Tetragonal Ta2Zr2GeSi from first principles

This crystal was built from Ta2V2GeSi (P4mm) by replacing V by Zr.

r2SCAN: meta-GGA DFT (our DFT code), gave the structure
HSE06: hybrid DFT (our DFT code), relaxed for itself
PBEsol: plane-wave DFT (our DFT code), relaxed for itself
RPA@r2SCAN: random-phase approximation (VASP), at the r2SCAN geometry

Computing times, on virtual CPUs of a shared Intel Xeon server
Method | k-points | One run
r2SCAN (our DFT code) | 11×11×6 | 4 min on 1 CPU
PBEsol (our DFT code) | 11×11×6 | 3.3 min on 1 CPU
HSE06 (our DFT code) | 9×9×5 | 4.4 min on 6 CPUs
RPA@r2SCAN (VASP) | n/a | not given
One run is the wall time to compute the 6-atom cell from scratch, at fixed geometry with those k-points, plus any analysis of its bands, orbitals and charges, which differs between methods. The RPA's time for a cell covers about twenty starts of its program, on the primitive cell and several k-meshes, which count as one run.

The RPA's numerical error is about 5 meV per atom in a crystal with a clear gap and 15 in one without, or at times three times that, so it doesn't resolve smaller differences. HSE06 tends to make a metal's bands too wide and its moments too large, so a GGA is often nearer to measurement. The density of states is a broadened average over interpolated bands, and can be 20% or more from the value at the Fermi level itself.

Method | Formation energy (eV/atom) | Volume per atom (Å³) | Density of states at E_F (states/eV per atom) | Highest phonon at Γ (cm⁻¹)
r2SCAN | −0.301 | 17.88 | 0.62 | 382
HSE06 | −0.336 | 17.81 | 0.51 | 395
PBEsol | −0.338 | 17.49 | 0.64 | 380
RPA@r2SCAN | −0.281 | n/a | n/a | n/a

It has no band gap in r2SCAN, and the states at the Fermi level are mainly Ta d and Zr d. It has none in HSE06 either.

At 0 K, r2SCAN finds no imaginary vibration at the zone centre.

Tetragonal, P4mm (No. 99), with a = 3.787 Å, c = 7.480 Å
Si 1b (1/2, 1/2, 0.924)
Zr 2c (0, 1/2, 0.647)
Ge 1a (0, 0, 0.361)
Ta 1a (0, 0, 0.008), 1b (1/2, 1/2, 0.268)